Relaxed structures: RuRh

In RuRh, every Ru atom was replaced by Al or Co. Each began in the structure of RuRh, and the atoms and the lattice relaxed within its symmetry.

RuRh (C2/m), relaxed in PBE (VASP):
{"group": "C2/m", "cell": {"a": 8.956, "b": 2.692, "c": 4.683, "beta": 99.84}, "sites": [["Rh", "4i", 0.1231, 0.5, 0.8722], ["Ru", "4i", 0.1262, 0, 0.3791]]}

CoRh (C2/m), spin-polarized, relaxed in PBE (VASP):
{"group": "C2/m", "cell": {"a": 8.708, "b": 2.646, "c": 4.491, "beta": 101.61}, "sites": [["Co", "4i", 0.1298, 0, 0.3789], ["Rh", "4i", 0.1218, 0.5, 0.8641]]}

CoRh (C2/m), held on the lattice of RuRh, spin-polarized, relaxed in PBE (VASP):
{"group": "C2/m", "cell": {"a": 8.956, "b": 2.692, "c": 4.683, "beta": 99.84}, "sites": [["Co", "4i", 0.1275, 0, 0.3795], ["Rh", "4i", 0.1232, 0.5, 0.8639]]}
